Relaxed structures: Ni4SnSb

Shear strain was applied to Ni4SnSb between [001] and [110]. The strain is the decrease of the right angle between them, in hundredths of a radian. Indices refer to the conventional cell of the ordered crystal (P4mm). Only the atoms relaxed in the strained cells.

Ni4SnSb (P4mm), relaxed in r2SCAN:
{"group": "P4mm", "cell": {"a": 3.746, "c": 6.072}, "sites": [["Ni", "1a", 0, 0, 0.276], ["Ni", "1b", 0.5, 0.5, 0.7266], ["Ni", "2c", 0, 0.5, 0.9985], ["Sb", "1a", 0, 0, 0.6952], ["Sn", "1b", 0.5, 0.5, 0.304]]}

Ni4SnSb (P4mm), relaxed in r2SCAN+rVV10:
{"group": "P4mm", "cell": {"a": 3.725, "c": 6.063}, "sites": [["Ni", "1a", 0, 0, 0.2752], ["Ni", "1b", 0.5, 0.5, 0.7274], ["Ni", "2c", 0, 0.5, 0.9986], ["Sb", "1a", 0, 0, 0.6934], ["Sn", "1b", 0.5, 0.5, 0.3057]]}

Ni4SnSb (P4mm), +1.5% shear strain between [001] and [110], relaxed in r2SCAN:
{"group": "Cm", "cell": {"a": 5.299, "b": 5.299, "c": 6.072, "beta": 90.86}, "sites": [["Ni", "2a", 0.0031, 0.5, 0.2763], ["Ni", "2a", 0.497, 0.5, 0.7264], ["Ni", "4b", 0.2499, 0.25, 0.9985], ["Sb", "2a", 0.4967, 0, 0.6954], ["Sn", "2a", 0.0033, 0, 0.3038]]}

Ni4SnSb (P4mm), +1.5% shear strain between [001] and [110], relaxed in PBEsol:
{"group": "Cm", "cell": {"a": 5.259, "b": 5.259, "c": 6.071, "beta": 90.86}, "sites": [["Ni", "2a", 0.003, 0.5, 0.2737], ["Ni", "2a", 0.4971, 0.5, 0.7288], ["Ni", "4b", 0.2499, 0.25, 0.9986], ["Sb", "2a", 0.4969, 0, 0.6915], ["Sn", "2a", 0.0032, 0, 0.3077]]}

Ni4SnSb (P4mm), +1.5% shear strain between [001] and [110], relaxed in r2SCAN+rVV10:
{"group": "Cm", "cell": {"a": 5.269, "b": 5.269, "c": 6.063, "beta": 90.86}, "sites": [["Ni", "2a", 0.0031, 0.5, 0.2754], ["Ni", "2a", 0.497, 0.5, 0.7271], ["Ni", "4b", 0.2499, 0.25, 0.9986], ["Sb", "2a", 0.4967, 0, 0.6936], ["Sn", "2a", 0.0033, 0, 0.3055]]}

Ni4SnSb (P4mm), +1.5% shear strain between [001] and [110], relaxed in HSE06:
{"group": "Cm", "cell": {"a": 5.264, "b": 5.264, "c": 6.132, "beta": 90.86}, "sites": [["Ni", "2a", 0.0069, 0.5, 0.2994], ["Ni", "2a", 0.4932, 0.5, 0.7036], ["Ni", "4b", 0.2498, 0.2494, 0.9979], ["Sb", "2a", 0.4945, 0, 0.7099], ["Sn", "2a", 0.0057, 0, 0.2903]]}

Ni4SnSb (P4mm), +3% shear strain between [001] and [110], relaxed in r2SCAN:
{"group": "Cm", "cell": {"a": 5.3, "b": 5.299, "c": 6.072, "beta": 91.72}, "sites": [["Ni", "2a", 0.0056, 0.5, 0.2743], ["Ni", "2a", 0.4931, 0.5, 0.723], ["Ni", "4b", 0.2496, 0.2498, 0.0015], ["Sb", "2a", 0.006, 0, 0.3041], ["Sn", "2a", 0.4929, 0, 0.6966]]}

Ni4SnSb (P4mm), +3% shear strain between [001] and [110], relaxed in PBEsol:
{"group": "Cm", "cell": {"a": 5.26, "b": 5.259, "c": 6.072, "beta": 91.72}, "sites": [["Ni", "2a", 0.0053, 0.5, 0.2718], ["Ni", "2a", 0.4934, 0.5, 0.7257], ["Ni", "4b", 0.2496, 0.25, 0.0014], ["Sb", "2a", 0.0057, 0, 0.3081], ["Sn", "2a", 0.4931, 0, 0.6926]]}

Ni4SnSb (P4mm), +3% shear strain between [001] and [110], relaxed in r2SCAN+rVV10:
{"group": "Cm", "cell": {"a": 5.269, "b": 5.269, "c": 6.063, "beta": 91.72}, "sites": [["Ni", "2a", 0.0055, 0.5, 0.2736], ["Ni", "2a", 0.4931, 0.5, 0.7238], ["Ni", "4b", 0.2496, 0.2499, 0.0014], ["Sb", "2a", 0.006, 0, 0.3059], ["Sn", "2a", 0.4929, 0, 0.6949]]}

Ni4SnSb (P4mm), +3% shear strain between [001] and [110], relaxed in HSE06:
{"group": "Cm", "cell": {"a": 5.265, "b": 5.264, "c": 6.133, "beta": 91.72}, "sites": [["Ni", "2a", 0.0141, 0.5, 0.3007], ["Ni", "2a", 0.4846, 0.5, 0.6962], ["Ni", "4b", 0.2498, 0.2487, 0.0023], ["Sb", "2a", 0.0106, 0, 0.2877], ["Sn", "2a", 0.4877, 0, 0.7121]]}

Ni4SnSb (P4mm), +4.5% shear strain between [001] and [110], relaxed in r2SCAN:
{"group": "Cm", "cell": {"a": 5.3, "b": 5.299, "c": 6.073, "beta": 92.58}, "sites": [["Ni", "2a", 0.009, 0.5, 0.2756], ["Ni", "2a", 0.4896, 0.5, 0.7217], ["Ni", "4b", 0.2496, 0.2496, 0.0016], ["Sb", "2a", 0.0094, 0, 0.3033], ["Sn", "2a", 0.4895, 0, 0.6974]]}

Ni4SnSb (P4mm), +4.5% shear strain between [001] and [110], relaxed in PBEsol:
{"group": "Cm", "cell": {"a": 5.261, "b": 5.259, "c": 6.073, "beta": 92.58}, "sites": [["Ni", "2a", 0.0084, 0.5, 0.2728], ["Ni", "2a", 0.4902, 0.5, 0.7246], ["Ni", "4b", 0.2496, 0.2499, 0.0015], ["Sb", "2a", 0.009, 0, 0.3074], ["Sn", "2a", 0.4899, 0, 0.6933]]}

Ni4SnSb (P4mm), +4.5% shear strain between [001] and [110], relaxed in r2SCAN+rVV10:
{"group": "Cm", "cell": {"a": 5.27, "b": 5.269, "c": 6.064, "beta": 92.58}, "sites": [["Ni", "2a", 0.0089, 0.5, 0.275], ["Ni", "2a", 0.4897, 0.5, 0.7224], ["Ni", "4b", 0.2496, 0.2497, 0.0014], ["Sb", "2a", 0.0094, 0, 0.305], ["Sn", "2a", 0.4895, 0, 0.6958]]}

Ni4SnSb (P4mm), +4.5% shear strain between [001] and [110], relaxed in HSE06:
{"group": "Cm", "cell": {"a": 5.266, "b": 5.264, "c": 6.133, "beta": 92.58}, "sites": [["Ni", "2a", 0.0243, 0.5, 0.3061], ["Ni", "2a", 0.4742, 0.5, 0.6902], ["Ni", "4b", 0.2501, 0.2485, 0.0025], ["Sb", "2a", 0.0177, 0, 0.2854], ["Sn", "2a", 0.4803, 0, 0.7144]]}
